Relaxed structures: Cu2CdSnSeTe3

In Cu2CdSnSeTe3, every Cd atom was replaced by Zn, Hg or Pb. Each began in the structure of Cu2CdSnSeTe3, and the atoms and the lattice relaxed within its symmetry.

Cu2ZnSnSeTe3 (Ama2), relaxed in PBEsol (VASP):
{"group": "Ama2", "cell": {"a": 8.477, "b": 8.444, "c": 11.926}, "sites": [["Cu", "4a", 0, 0, 0.2503], ["Cu", "4a", 0, 0, 0.7331], ["Se", "4b", 0.25, 0.0064, 0.3516], ["Sn", "4b", 0.25, 0.2542, 0.9832], ["Te", "4b", 0.25, 0.4854, 0.3464], ["Te", "8c", 0.0131, 0.2537, 0.6239], ["Zn", "4b", 0.25, 0.237, 0.481]]}

Cu2HgSnSeTe3 (Ama2), relaxed in PBEsol (VASP):
{"group": "Ama2", "cell": {"a": 8.645, "b": 8.643, "c": 12.075}, "sites": [["Cu", "4a", 0, 0, 0.2501], ["Cu", "4a", 0, 0, 0.7323], ["Hg", "4b", 0.25, 0.2429, 0.4827], ["Se", "4b", 0.25, 0.4944, 0.8454], ["Sn", "4b", 0.25, 0.2562, 0.982], ["Te", "4b", 0.25, 0.0004, 0.8406], ["Te", "8c", 0.0015, 0.2463, 0.1301]]}

Cu2PbSnSeTe3 (Ama2), relaxed in PBEsol (VASP):
{"group": "Ama2", "cell": {"a": 8.711, "b": 9.118, "c": 12.055}, "sites": [["Cu", "4a", 0, 0, 0.2497], ["Cu", "4a", 0, 0, 0.7343], ["Pb", "4b", 0.25, 0.2155, 0.4714], ["Se", "4b", 0.25, 0.4451, 0.8273], ["Sn", "4b", 0.25, 0.2477, 0.9854], ["Te", "4b", 0.25, 0.0055, 0.8444], ["Te", "8c", 0.0088, 0.2467, 0.1404]]}

Cu2PbSnSeTe3 (Ama2), held on the lattice of Cu2CdSnSeTe3, relaxed in r2SCAN (VASP):
{"group": "Ama2", "cell": {"a": 8.725, "b": 8.703, "c": 12.157}, "sites": [["Cu", "4a", 0, 0, 0.2572], ["Cu", "4a", 0, 0, 0.7356], ["Pb", "4b", 0.25, 0.1952, 0.4766], ["Se", "4b", 0.25, 0.4284, 0.8211], ["Sn", "4b", 0.25, 0.239, 0.9859], ["Te", "4b", 0.25, 0.4901, 0.3454], ["Te", "8c", 0.0105, 0.243, 0.1357]]}

Cu2PbSnSeTe3 (Ama2), held on the lattice of Cu2CdSnSeTe3, relaxed in PBEsol (VASP):
{"group": "Ama2", "cell": {"a": 8.644, "b": 8.636, "c": 12.061}, "sites": [["Cu", "4a", 0, 0, 0.2598], ["Cu", "4a", 0, 0, 0.7371], ["Pb", "4b", 0.25, 0.184, 0.4733], ["Se", "4b", 0.25, 0.4157, 0.8143], ["Sn", "4b", 0.25, 0.2361, 0.9885], ["Te", "4b", 0.25, 0.4835, 0.3466], ["Te", "8c", 0.0039, 0.243, 0.1368]]}
